Relaxed structures: CsRh2As2

Films of CsRh2As2 with (101) faces were cut to different thicknesses. Each has the bulk's composition, and bare surfaces. The in-plane lattice was held at the bulk's, and all atoms relaxed.

CsRh2As2 (I4/mmm), relaxed in r2SCAN (VASP):
{"group": "I4/mmm", "cell": {"a": 4.018, "c": 14.897}, "sites": [["As", "4e", 0, 0, 0.3413], ["Cs", "2a", 0, 0, 0], ["Rh", "4d", 0, 0.5, 0.25]]}

CsRh2As2 (I4/mmm), relaxed in PBEsol (GPAW):
{"group": "I4/mmm", "cell": {"a": 3.994, "c": 14.581}, "sites": [["As", "4e", 0, 0, 0.3444], ["Cs", "2a", 0, 0, 0], ["Rh", "4d", 0, 0.5, 0.25]]}

The (101) surface of CsRh2As2 (I4/mmm), 3.8 Å film, relaxed in r2SCAN (VASP):
5
Lattice="7.9703 0.0227 0 -1.0237 3.8851 0 0 0 15.644" pbc="T T F"
As 5.506 1.451 6.39
Rh 3.993 3.13 6.941
Cs 1.036 0.273 7.822
Rh 5.024 1.324 8.703
As 3.512 3.003 9.255

The (101) surface of CsRh2As2 (I4/mmm), 3.8 Å film, relaxed in PBEsol (GPAW):
5
Lattice="7.8185 -0.0052 0 -1.0177 3.8624 0 0 0 15.644" pbc="T T F"
As 5.172 1.363 6.27
Rh 3.754 3.054 7.004
Cs 1.015 0.267 7.822
Rh 5.076 1.338 8.64
As 3.659 3.029 9.374

The (101) surface of CsRh2As2 (I4/mmm), 7.7 Å film, relaxed in r2SCAN (VASP):
10
Lattice="7.9703 0.0227 0 -1.0237 3.8851 0 0 0 19.4861" pbc="T T F"
As 5.175 1.364 6.411
Rh 3.718 3.057 7.076
Cs 0.829 0.218 7.247
Rh 4.895 1.29 8.849
As 3.165 2.911 9.387
As 6.889 1.815 10.099
Rh 5.158 3.437 10.637
Cs 2.278 0.6 12.239
Rh 6.335 1.669 12.41
As 4.879 3.363 13.075

The (101) surface of CsRh2As2 (I4/mmm), 7.7 Å film, relaxed in PBEsol (GPAW):
10
Lattice="7.8185 -0.0052 0 -1.0177 3.8624 0 0 0 19.4861" pbc="T T F"
As 5.043 1.329 6.429
Rh 3.567 3.005 7.101
Cs 0.775 0.204 7.252
Rh 4.778 1.259 8.861
As 3.041 2.866 9.424
As 6.805 1.793 10.062
Rh 5.067 3.401 10.625
Cs 2.27 0.598 12.234
Rh 6.278 1.654 12.385
As 4.802 3.331 13.057

The (101) surface of CsRh2As2 (I4/mmm), 11.5 Å film, relaxed in r2SCAN (VASP):
15
Lattice="7.9703 0.0227 0 -1.0237 3.8851 0 0 0 23.3283" pbc="T T F"
As 5.448 1.436 6.355
Rh 3.912 3.108 6.951
Cs 0.917 0.242 7.221
Rh 4.977 1.312 8.781
As 3.204 2.922 9.178
As 6.777 1.786 10.299
Rh 5.024 3.401 10.704
Cs 2.071 0.546 11.664
Rh 6.065 1.598 12.625
As 4.313 3.214 13.029
As -0.085 2.055 14.15
Rh 6.112 3.688 14.547
Cs 3.226 0.85 16.108
Rh 7.177 1.891 16.377
As 5.641 3.564 16.973

The (101) surface of CsRh2As2 (I4/mmm), 11.5 Å film, relaxed in PBEsol (GPAW):
15
Lattice="7.8185 -0.0052 0 -1.0177 3.8624 0 0 0 23.3283" pbc="T T F"
As 5.323 1.402 6.382
Rh 3.769 3.058 6.976
Cs 0.846 0.223 7.289
Rh 4.852 1.278 8.799
As 3.067 2.873 9.213
As 6.672 1.758 10.297
Rh 4.908 3.358 10.709
Cs 2.03 0.535 11.664
Rh 5.953 1.569 12.619
As 4.189 3.169 13.032
As -0.025 2.059 14.115
Rh 6.009 3.649 14.529
Cs 3.213 0.847 16.039
Rh 7.091 1.869 16.352
As 5.538 3.524 16.946
